Crystal record: NbSi7C8 (R3m)

This crystal was built from SnSi7C8 (R3m; itself made from SiC by substitution) by replacing Sn by Nb.

VASP relaxed the cell in PBE, with PBE PAW potentials (C, Si, Nb_sv), a 520 eV cutoff, Gaussian smearing of 0.1 eV. A copy was also relaxed with the machine-learned potential SevenNet-l3i5.

Computing times, on virtual CPUs of a shared server
Method | k-points | One run
PBE (VASP) | 11×11×11 | 3.5 min on 8 CPUs
SevenNet-l3i5 | n/a | 1 s on 1 CPU
One run is the wall time to compute the 16-atom cell from scratch, at fixed geometry with those k-points, plus any analysis of its bands, orbitals and charges, which differs between methods.

The density of states is a broadened average over interpolated bands, and can be 20% or more from the value at the Fermi level itself. The formation energy's elemental references include diamond-cubic C.

Property | PBE | SevenNet-l3i5
Formation energy (eV/atom) | −0.161 | −0.176
Volume per atom (Å³) | 10.97 | 10.95
Bulk modulus (GPa) | n/a | 197
Density of states within 0.4 eV of E_F (states/eV per atom) | 0.16 | n/a

It has no band gap in PBE, and the states at the Fermi level are mainly Nb d.

At 0 K, SevenNet-l3i5 finds no imaginary vibration in a supercell of 64 atoms.

The crystal is trigonal (R3m). Its primitive cell in fractional coordinates:
a, b, c = 3.122, 3.122, 20.873 Å; α, β, γ = 94.29°, 90°, 120°
C 0.0329 0.0659 0.0988
C 0.5282 0.0564 0.5846
C 0.9018 0.8036 0.7054
C 0.2854 0.5708 0.8562
C 0.1544 0.3089 0.4633
C 0.659 0.3181 0.9771
C 0.74 0.48 0.2201
C 0.4471 0.8943 0.3414
Si 0.1238 0.2476 0.3713
Si 0.6283 0.2565 0.8848
Si 0.4166 0.8332 0.2497
Si 0.0023 0.0045 0.0068
Si 0.4976 0.9953 0.4929
Si 0.7094 0.4189 0.1283
Si 0.8714 0.7429 0.6143
Nb 0.2506 0.5012 0.7518